LuScNi4O8 (C2/m)

This crystal was built from LuScFe4O8 (C2/m; itself made from LuFe2O4 by substitution) by replacing Fe by Ni.

Method
We optimised the atoms and lattice with plane-wave PBEsol, keeping the symmetry. We then ran r2SCAN on the result. For comparison we relaxed it with the machine-learned potential PET-OMat-S.

Computing times, on virtual CPUs of a shared Intel Xeon (Granite Rapids) server
Method | k-points | One run
PBEsol | 9×5×9 | 80 s on 4 CPUs
r2SCAN | 9×5×9 | 6.5 min on 1 CPU
HSEsol | 5×3×5 | 4.7 min on 4 CPUs
PET-OMat-S | n/a | under 1 s on 1 CPU
One run is the wall time to compute the 14-atom cell from scratch, at fixed geometry with those k-points, plus any analysis of its bands, orbitals and charges, which differs between methods.

The density of states is a broadened average over interpolated bands, and can be 20% or more from the value at the Fermi level itself. The properties listed below are for a state with no moment on Ni.

Properties
Property | Method and value
Formation energy (eV/atom) | PBEsol gives −1.753
Volume per atom (Å³) | PBEsol gives 10.73, PET-OMat-S gives 11.68
Bulk modulus (GPa) | PET-OMat-S gives 148
Density of states within 0.4 eV of E_F (states/eV per atom) | PBEsol gives 0.39, r2SCAN gives 0.32

It has no band gap in PBEsol, and the states at the Fermi level are mainly Ni d and O p.

Stability
At 0 K, PET-OMat-S finds it unstable, with imaginary vibration at the zone centre (down to 58i cm⁻¹).

Structure
The crystal is monoclinic, C2/m (No. 12), with a = 15.549 Å, b = 3.352 Å, c = 5.809 Å, β = 97.2°. Its sites are O 4i (0.4353, 0, 0.157), 4i (0.0640, 0, 0.366), 4i (0.1919, 0, 0.065), 4i (0.3059, 0, 0.436); Sc 2d (0, 1/2, 1/2); Ni 4i (0.3149, 0, 0.109), 4i (0.1838, 0, 0.398); Lu 2a (0, 0, 0).